Relaxed structures: TaNb7N8

In TaNb7N8, every Nb atom was replaced by V or W. Each began in the structure of TaNb7N8, and the atoms and the lattice relaxed within its symmetry.

TaW7N8 (Fmm2), held on the lattice of TaNb7N8, relaxed in PBEsol (VASP):
{"group": "Fmm2", "cell": {"a": 5.866, "b": 11.431, "c": 10.159}, "sites": [["N", "8c", 0, 0.1248, 0.5408], ["N", "8c", 0, 0.1256, 0.0417], ["N", "16e", 0.2499, 0.1252, 0.7921], ["Ta", "4a", 0, 0, 0.2082], ["W", "4a", 0, 0, 0.708], ["W", "8b", 0.25, 0.25, 0.4606], ["W", "8c", 0, 0.2491, 0.7059], ["W", "8d", 0.2474, 0, 0.9588]]}
